Crystal record: K2BiSbTe4 (C2/m)

This crystal was built from Tl2BiSbTe4 (C2/m; itself made from TlBiTe2 by substitution) by replacing Tl by K.

Method
The geometry is from PBEsol (our DFT code, 420 eV cutoff) under symmetry constraints. Single-point runs followed with r2SCAN (our DFT code) and RPBE (VASP). Values from the machine-learned potential PET-OMat-S follow a separate relaxation.

Computing times, on virtual CPUs of a shared Intel Xeon (Granite Rapids) server
Method | k-points | One run
PBEsol (our DFT code) | 6×4×4 | 2.8 min on 1 CPU
RPBE (VASP) | 6×4×4 | not given
r2SCAN (our DFT code) | 6×4×4 | 2.9 min on 1 CPU
PET-OMat-S | n/a | under 1 s on 1 CPU
One run is the wall time to compute the 8-atom cell from scratch, at fixed geometry with those k-points, plus any analysis of its bands, orbitals and charges, which differs between methods.

Spin-orbit coupling is left out of the properties listed below, though the crystal holds Bi and Te.

Structure
The crystal is monoclinic (C2/m). Its primitive cell in fractional coordinates:
a, b, c = 4.469, 7.725, 8.581 Å; α, β, γ = 81.45°, 74.91°, 90°
Sb 0 0 0
Te 0.1063 0.3622 0.7873
Te 0.3954 0.1254 0.2092
Te 0.6046 0.8746 0.7908
Te 0.8937 0.6378 0.2127
K 0.7523 0.2507 0.4954
K 0.2477 0.7493 0.5046
Bi 0.5 0.5 0

K has 6 Te at 3.50 Å; Bi has 6 Te at 3.13 to 3.14 Å; Sb has 6 Te at 3.07 Å.

Properties
Band gap (eV): PBEsol gives 0.82, r2SCAN gives 1.12, RPBE gives 0.93
Formation energy (eV/atom): PBEsol gives −0.554, PET-OMat-S gives −0.576
Volume per atom (Å³): PBEsol gives 35.33, PET-OMat-S gives 37.34
Bulk modulus (GPa): PET-OMat-S gives 25
Harmonic-mean electron mass (m_e): PBEsol gives 0.137

In PBEsol the gap is indirect; the valence edge is mainly Te p; the conduction edge is mainly Sb p, Bi p and Te s.

Stability
At 0 K, PET-OMat-S finds no imaginary vibration in a supercell of 64 atoms.